Relaxed structures: Ti4CrCN4

One point defect at a time was put into Ti4CrCN4: Ti vacancy (next to 1 C and 5 N); Ti vacancy (next to 2 C and 4 N). The perfect cell has 30 atoms. Its lattice was held, and the atoms relaxed.

Ti4CrCN4 (C2/m), spin-polarized, not the ground state, relaxed in r2SCAN:
{"group": "C2/m", "cell": {"a": 9.92, "b": 2.995, "c": 7.33, "beta": 119.23}, "sites": [["C", "2a", 0, 0, 0], ["Cr", "2c", 0, 0, 0.5], ["N", "4i", 0.098, 0.5, 0.403], ["N", "4i", 0.1988, 0, 0.7936], ["Ti", "4i", 0.0978, 0.5, 0.8994], ["Ti", "4i", 0.1972, 0, 0.2957]]}

A neutral Ti vacancy (next to 1 C and 5 N) in Ti4CrCN4 (C2/m), 30-atom cell, spin-polarized, not the ground state, relaxed in r2SCAN:
29
Lattice="-4.9597 -4.4927 -0.0105 -4.9597 4.4927 -0.0105 3.5935 0 -6.3888" pbc="T T T"
C -6.307 0 -6.322
Ti -2.713 -3.019 -5.768
Ti -2.702 0 -5.785
Ti -2.713 3.019 -5.768
N -4.078 -1.485 -5.086
N 0.881 0 -5.082
N -4.078 1.485 -5.086
Ti -5.348 0 -4.456
Ti -0.446 -1.45 -4.428
Ti -0.446 1.45 -4.428
N -1.814 0 -3.93
N -1.834 -2.99 -3.825
N -1.834 2.99 -3.825
Cr -3.098 -1.469 -3.185
Cr 1.751 0 -3.156
Cr -3.098 1.469 -3.185
N -4.439 -2.915 -2.607
N -4.463 0 -2.575
N -4.439 2.915 -2.607
Ti -5.92 -1.595 -1.924
Ti -5.92 1.595 -1.924
N -2.292 -1.562 -1.264
N -7.214 0 -1.34
N -2.292 1.562 -1.264
Ti -3.704 -3.034 -0.712
Ti -3.58 0 -0.74
Ti -3.704 3.034 -0.712
C -4.963 -1.504 -0.024
C -4.963 1.504 -0.024

A neutral Ti vacancy (next to 1 C and 5 N) in Ti4CrCN4 (C2/m), 30-atom cell, spin-polarized, not the ground state, relaxed in PBEsol:
29
Lattice="-4.9044 -4.4627 -0.0116 -4.9044 4.4627 -0.0116 3.5519 0 -6.3059" pbc="T T T"
C -6.249 0 -6.264
Ti -2.694 -2.993 -5.686
Ti -2.686 0 -5.713
Ti -2.694 2.993 -5.686
N -4.033 -1.478 -5.02
N 0.873 0 -5.017
N -4.033 1.478 -5.02
Ti -0.451 -1.432 -4.36
Ti -5.299 0 -4.391
Ti -0.451 1.432 -4.36
N -1.829 -2.977 -3.781
N -1.801 0 -3.832
N -1.829 2.977 -3.781
Cr -3.042 -1.458 -3.15
Cr -3.042 1.458 -3.15
Cr 1.71 0 -3.096
N -4.392 -2.904 -2.572
N -4.392 2.904 -2.572
N -4.415 0 -2.545
Ti -5.851 -1.58 -1.919
Ti -5.851 1.58 -1.919
N -2.255 -1.538 -1.266
N -7.132 0 -1.321
N -2.255 1.538 -1.266
Ti -3.524 0 -0.751
Ti -3.647 -3.016 -0.705
Ti -3.647 3.016 -0.705
C -4.905 -1.492 -0.019
C -4.905 1.492 -0.019

A neutral Ti vacancy (next to 2 C and 4 N) in Ti4CrCN4 (C2/m), 30-atom cell, spin-polarized, not the ground state, relaxed in r2SCAN:
29
Lattice="-4.9597 -4.4927 -0.0105 -4.9597 4.4927 -0.0105 3.5935 0 -6.3888" pbc="T T T"
C -1.384 -1.527 -6.378
C -1.384 1.527 -6.378
Ti -2.788 -3.038 -5.771
Ti -2.678 0 -5.776
Ti -2.788 3.038 -5.771
N -4.097 -1.505 -5.105
N -4.097 1.505 -5.105
N 0.903 0 -4.974
Ti -0.466 -1.471 -4.527
Ti -5.435 0 -4.534
Ti -0.466 1.471 -4.527
N -1.833 -3.002 -3.836
N -1.848 0 -3.834
N -1.833 3.002 -3.836
Cr -3.166 -1.485 -3.172
Cr -8.096 0 -3.168
Cr -3.166 1.485 -3.172
N -4.523 0 -2.675
N -4.485 -2.987 -2.563
N -4.485 2.987 -2.563
Ti -5.775 -1.452 -1.897
Ti -1.009 0 -1.876
Ti -5.775 1.452 -1.897
N -2.179 -1.566 -1.34
N -7.161 0 -1.302
N -2.179 1.566 -1.34
Ti -3.631 -2.946 -0.663
Ti -3.631 2.946 -0.663
C -0.023 0 -0.022

A neutral Ti vacancy (next to 2 C and 4 N) in Ti4CrCN4 (C2/m), 30-atom cell, spin-polarized, not the ground state, relaxed in PBEsol:
29
Lattice="-4.9044 -4.4627 -0.0116 -4.9044 4.4627 -0.0116 3.5519 0 -6.3059" pbc="T T T"
C -1.362 -1.511 -6.299
C -1.362 1.511 -6.299
Ti -2.757 -3.01 -5.691
Ti -2.662 0 -5.7
Ti -2.757 3.01 -5.691
N -4.047 -1.495 -5.036
N -4.047 1.495 -5.036
N 0.898 0 -4.91
Ti -0.461 -1.466 -4.452
Ti -5.357 0 -4.476
Ti -0.461 1.466 -4.452
N -1.818 -2.986 -3.783
N -1.836 0 -3.789
N -1.818 2.986 -3.783
Cr -3.146 -1.467 -3.118
Cr -7.985 0 -3.104
Cr -3.146 1.467 -3.118
N -4.427 0 -2.608
N -4.433 -2.978 -2.543
N -4.433 2.978 -2.543
Ti -5.71 -1.434 -1.908
Ti -1.028 0 -1.872
Ti -5.71 1.434 -1.908
N -2.179 -1.541 -1.322
N -7.088 0 -1.28
N -2.179 1.541 -1.322
Ti -3.581 -2.93 -0.68
Ti -3.581 2.93 -0.68
C -0.024 0 -0.019
